Trigonal BaBi2ZrO6 from first principles

This crystal was modelled from CaLa2ZrO6 (R-3) by replacing La by Bi, then replacing Ca by Ba.

Structure relaxed by r2SCAN in our DFT code. Also run on that structure: the hybrid HSE06 (our DFT code). Relaxed separately: PBEsol (our DFT code) and the machine-learned potential MACE-MPA-0.

Computing times, on virtual CPUs of a shared AMD EPYC server
Method | k-points | One run
r2SCAN (our DFT code) | 6×6×6 | 50 s on 1 CPU
PBEsol (our DFT code) | 6×6×6 | 40 s on 1 CPU
SCAN+rVV10 (VASP) | 6×6×6 | not given
r2SCAN (our DFT code, second run) | 6×6×6 | 26 s on 1 CPU
HSE06 (our DFT code) | 3×3×3 | 35 s on 1 CPU
DD-RSH-CAM (our DFT code) | 3×3×3 | 51 s on 1 CPU
MACE-MPA-0 | n/a | under 1 s on 1 CPU
One run is the wall time to compute the 10-atom cell from scratch, at fixed geometry with those k-points, plus any analysis of its bands, orbitals and charges, which differs between methods. One run of DD-RSH-CAM (our DFT code) leaves out the run for its permittivity.

Spin-orbit coupling is left out of the properties listed below, though the crystal holds Bi. A static permittivity above about 25 can be sensitive to the pseudopotential for Ba. Programs then differ by 10 to 40%, and two that agree can share an error.

data_BaBi2ZrO6
_symmetry_space_group_name_H-M 'R-3'
_symmetry_Int_Tables_number 148
_cell_length_a 6.431
_cell_length_b 6.431
_cell_length_c 14.72
_cell_angle_alpha 90
_cell_angle_beta 90
_cell_angle_gamma 120
loop_
_atom_site_label
_atom_site_fract_x
_atom_site_fract_y
_atom_site_fract_z
O1 0.0827 0.4223 0.2618
Ba1 0 0 0
Zr1 0 0 0.5
Bi1 0 0 0.2954

Ba has 6 O at 2.66 Å.

At 0 K, r2SCAN finds no imaginary vibration at the zone centre, though MACE-MPA-0 finds it unstable, with imaginary vibration in a supercell of 80 atoms (down to 26i cm⁻¹).

Property | r2SCAN | HSE06 | PBEsol | MACE-MPA-0
Band gap (eV) | 3.10 | 3.88 | 2.62 | n/a
Formation energy (eV/atom) | −2.280 | n/a | −2.175 | −2.257
Volume per atom (Å³) | 17.57 | n/a | 17.19 | 18.13
Mean static permittivity | 56.8 | n/a | 48.6 | n/a
Bulk modulus (GPa) | n/a | n/a | 66 | 60
Harmonic-mean electron mass (m_e) | 0.623 | n/a | n/a | n/a

In r2SCAN the valence edge is mainly O p.